Relaxed structures: In6NP4As

One point defect at a time was put into In6NP4As: As-on-In antisite (site 1 of 4); In vacancy (site 4 of 4). The perfect cell has 24 atoms. Its lattice was held, and the atoms relaxed.

In6NP4As (R3), relaxed in r2SCAN+rVV10:
{"group": "R3", "cell": {"a": 7.04, "c": 19.973}, "sites": [["As", "3a", 0, 0, 0.033], ["In", "3a", 0, 0, 0.1618], ["In", "3a", 0, 0, 0.4862], ["In", "3a", 0, 0, 0.8427], ["In", "9b", 0.0192, 0.7155, 0.3367], ["N", "3a", 0, 0, 0.3747], ["P", "3a", 0, 0, 0.7148], ["P", "9b", 0.0137, 0.6773, 0.2089]]}

A neutral As-on-In antisite (site 1 of 4) in In6NP4As (R3), 24-atom cell, relaxed in r2SCAN:
24
Lattice="-3.533 -6.1193 0 3.533 -6.1193 0 0 4.0795 13.3642" pbc="T T T"
P 1.102 -6.129 2.49
P -2.326 -4.009 2.49
P 1.224 -2.1 2.49
In 0 0 3.181
In 0 -4.08 3.445
In 0 -8.159 3.596
N 0 -8.159 5.834
P 0 0 5.755
As 0 -4.08 6.038
In 1.13 -6.424 6.605
In -2.595 -3.886 6.605
In 1.465 -1.929 6.605
P 1.226 -6.205 9.182
P -2.454 -4.078 9.182
P 1.228 -1.955 9.182
In 0 -4.08 9.878
As 0 -8.159 10.066
In 0 0 10.32
P 0 -4.08 12.427
N 0 0 12.539
As 0 -8.159 12.66
In 0.943 -1.853 13.29
In -2.076 0.11 13.29
In 1.134 1.743 13.29

A neutral As-on-In antisite (site 1 of 4) in In6NP4As (R3), 24-atom cell, relaxed in PBEsol:
24
Lattice="-3.5167 -6.0911 0 3.5167 -6.0911 0 0 4.0607 13.3023" pbc="T T T"
P 1.093 -6.099 2.477
P -2.312 -3.988 2.477
P 1.219 -2.095 2.477
In 0 0 3.152
In 0 -4.061 3.447
In 0 -8.121 3.577
P 0 0 5.719
N 0 -8.121 5.801
As 0 -4.061 6.039
In 1.131 -6.402 6.572
In -2.593 -3.87 6.572
In 1.462 -1.911 6.572
P 1.221 -6.187 9.139
P -2.452 -4.054 9.139
P 1.232 -1.94 9.139
In 0 -4.061 9.816
As 0 -8.121 10.031
In 0 0 10.276
P 0 -4.061 12.357
N 0 0 12.481
As 0 -8.121 12.613
In 0.931 -1.847 13.228
In -2.065 0.118 13.228
In 1.134 1.729 13.228

A neutral As-on-In antisite (site 1 of 4) in In6NP4As (R3), 24-atom cell, relaxed in r2SCAN+rVV10:
24
Lattice="-3.5201 -6.097 0 3.5201 -6.097 0 0 4.0647 13.3152" pbc="T T T"
P 1.095 -6.107 2.48
P -2.316 -3.991 2.48
P 1.222 -2.095 2.48
In 0 0 3.16
In 0 -4.065 3.443
In 0 -8.129 3.584
P 0 0 5.728
N 0 -8.129 5.81
As 0 -4.065 6.03
In 1.129 -6.404 6.579
In -2.59 -3.873 6.579
In 1.461 -1.918 6.579
P 1.223 -6.189 9.148
P -2.451 -4.061 9.148
P 1.228 -1.944 9.148
In 0 -4.065 9.832
As 0 -8.129 10.037
In 0 0 10.286
P 0 -4.065 12.374
N 0 0 12.493
As 0 -8.129 12.623
In 0.935 -1.848 13.241
In -2.068 0.114 13.241
In 1.133 1.734 13.241

A neutral In vacancy (site 4 of 4) in In6NP4As (R3), 24-atom cell, relaxed in r2SCAN:
23
Lattice="-3.533 -6.1193 0 3.533 -6.1193 0 0 4.0795 13.3642" pbc="T T T"
P 1.098 -6.169 2.466
P -2.359 -3.986 2.466
P 1.261 -2.084 2.466
In 0 0 3.209
In 0 -4.08 3.356
In 0 -8.159 3.687
P 0 0 5.801
N 0 -8.159 5.925
As 0 -4.08 5.944
In 1.111 -6.388 6.723
In -2.555 -3.888 6.723
In 1.443 -1.963 6.723
P 1.116 -5.985 9.277
P -2.209 -4.093 9.277
P 1.093 -2.16 9.277
In 0 -8.159 10.049
In 0 0 10.263
P 0 -4.08 12.17
N 0 0 12.513
As 0 -8.159 12.658
In 0.913 -1.906 13.213
In -2.107 0.163 13.213
In 1.194 1.744 13.213

A neutral In vacancy (site 4 of 4) in In6NP4As (R3), 24-atom cell, relaxed in PBEsol:
23
Lattice="-3.5167 -6.0911 0 3.5167 -6.0911 0 0 4.0607 13.3023" pbc="T T T"
P 1.089 -6.155 2.44
P -2.358 -3.957 2.44
P 1.269 -2.071 2.44
In 0 0 3.2
In 0 -4.061 3.324
In 0 -8.121 3.701
P 0 0 5.791
N 0 -8.121 5.926
As 0 -4.061 5.909
In 1.103 -6.352 6.724
In -2.536 -3.871 6.724
In 1.433 -1.959 6.724
P 1.067 -5.891 9.272
P -2.119 -4.07 9.272
P 1.052 -2.221 9.272
In 0 -8.121 9.996
In 0 0 10.194
P 0 -4.061 11.986
N 0 0 12.444
As 0 -8.121 12.611
In 0.886 -1.917 13.128
In -2.103 0.191 13.128
In 1.217 1.726 13.128

A neutral In vacancy (site 4 of 4) in In6NP4As (R3), 24-atom cell, relaxed in r2SCAN+rVV10:
23
Lattice="-3.5201 -6.097 0 3.5201 -6.097 0 0 4.0647 13.3152" pbc="T T T"
P 1.091 -6.154 2.45
P -2.355 -3.965 2.45
P 1.264 -2.075 2.45
In 0 0 3.195
In 0 -4.065 3.337
In 0 -8.129 3.689
P 0 0 5.784
N 0 -8.129 5.916
As 0 -4.065 5.917
In 1.106 -6.361 6.709
In -2.541 -3.874 6.709
In 1.436 -1.959 6.709
P 1.095 -5.935 9.257
P -2.167 -4.078 9.257
P 1.072 -2.182 9.257
In 0 -8.129 10.011
In 0 0 10.219
P 0 -4.065 12.08
N 0 0 12.464
As 0 -8.129 12.617
In 0.901 -1.906 13.157
In -2.101 0.172 13.157
In 1.2 1.733 13.157
